NaGaW2O8 (P-3m1)

NaGaW2O8 was derived from InAlW2O8 (P-3m1) by replacing In by Na, then replacing Al by Ga.

Method
VASP relaxed the cell in HSE06, with PBE PAW potentials (O, Na_pv, Ga_d, W_sv), a 520 eV cutoff, Gaussian smearing of 0.02 eV, 25% exact exchange screened at 0.2 1/Å, and energies, forces and stresses corrected to twice the k-points along each axis by r2SCAN's change. That geometry also served for r2SCAN+rVV10 (VASP). A copy was also relaxed with r2SCAN (VASP) and the machine-learned potential PET-OMAD-S.

Computing times, on virtual CPUs of a shared Intel Xeon server
Method | k-points | One run
HSE06 (VASP) | 2×2×2 | 7.8 min on 2 CPUs
r2SCAN (VASP) | 5×5×4 | 3.8 min on 1 CPU
r2SCAN+rVV10 (VASP) | 5×5×4 | 7.7 min on 1 CPU
MS0 (VASP) | 5×5×4 | 4 min on 1 CPU
DD-r2SCANH (VASP) | 3×3×2 | 5.1 min on 8 CPUs
HSE06+BSE (VASP) | 5×5×4 | 10 min on 16 CPUs
PET-OMAD-S | n/a | under 1 s on 1 CPU
One run is the wall time to compute the 12-atom cell from scratch, at fixed geometry with those k-points, plus any analysis of its bands, orbitals and charges, which differs between methods. One run of DD-r2SCANH (VASP) leaves out the run for its permittivity. Semilocal runs correct the energies, forces and stresses of HSE06 (VASP) for a coarse k-mesh, and a single run's time leaves them out. The time of a method with +BSE in its name includes its semilocal bands and screening, but not the run whose gap it borrows.

Spin-orbit coupling is left out of the properties listed below, though the crystal holds W. Optical values are for the mean permittivity over polarisations, from direct transitions, broadened by 0.1 eV or more, and lack excitons, local fields and phonons. They have a k-mesh of their own (8×8×6), which can leave them a few per cent off. For HSE06 they come from its own bands, often on a coarser mesh. The onset of absorption is not the band gap. In tests on known crystals, it was typically 23% too low in PBEsol and 8% too low in r2SCAN, but 9% too high with the hybrid HSE06. In tests on transparent crystals, the index at 589 nm was typically 11% too high in PBEsol and 6% too high in r2SCAN, and 3 or 4% off with the hybrid HSE06. The HSE06 k-mesh is coarse, which can put its gap about 0.1 eV off.

Structure
The crystal is trigonal, P-3m1 (No. 164), with a = 5.660 Å, c = 6.428 Å. Its sites are O 2d (2/3, 1/3, 0.037), 6i (0.1594, 0.3187, 0.317); Ga 1b (0, 0, 1/2); Na 1a (0, 0, 0); W 2d (1/3, 2/3, 0.233). Na has 6 O at 2.57 Å; Ga has 6 O at 1.96 Å; W has 4 O at 1.73 to 1.79 Å.

Stability
At 0 K, PBEsol in the program VASP finds no imaginary vibration at the zone centre.

Properties
Property | HSE06 | r2SCAN | PET-OMAD-S | r2SCAN+rVV10
Band gap (eV) | 6.24 | 5.01 | n/a | 5.05
Formation energy (eV/atom) | −2.080 | −2.232 | n/a | n/a
Volume per atom (Å³) | 14.86 | 14.50 | 14.71 | n/a
Onset of strong absorption (10 per μm), in eV | 6.50 | 5.25 | n/a | 5.30
Reflectance at 589 nm (%) | 8.3 | 10.6 | n/a | 10.1
Refractive index at 589 nm | 1.81 | 1.96 | n/a | 1.93

In HSE06 the gap is nearly direct; the valence edge is mainly O p. The hybrid DD-r2SCANH in the program VASP disagrees on the band gap, giving 7.89 eV. Excitons were added by the Bethe-Salpeter equation (HSE06+BSE, in VASP), on PBEsol bands moved rigidly to the gap of HSE06. In tests, such excitons' binding energies lay up to 35% above those of published calculations. The ions are held still. In a polar crystal their screening weakens the real binding, at times severalfold if it is well under 1 eV. The equation's k-mesh and limited bands can put its refractive index 5% off, or 10% near the absorption edge. HSE06's gap is often 1 to 3 eV too narrow in a wide-gap crystal, and about 1 eV in a thin film, which puts the excitons too low by as much, and an index up to 15% too high. In HSE06+BSE, the lowest direct exciton's binding energy is 2.15 eV, the lowest bright exciton's energy is 4.19 eV, the onset of strong absorption is 4.66 eV and the mean refractive index at 589 nm is 1.85. The binding energy counts from the smallest direct gap, and that exciton is dark or weak.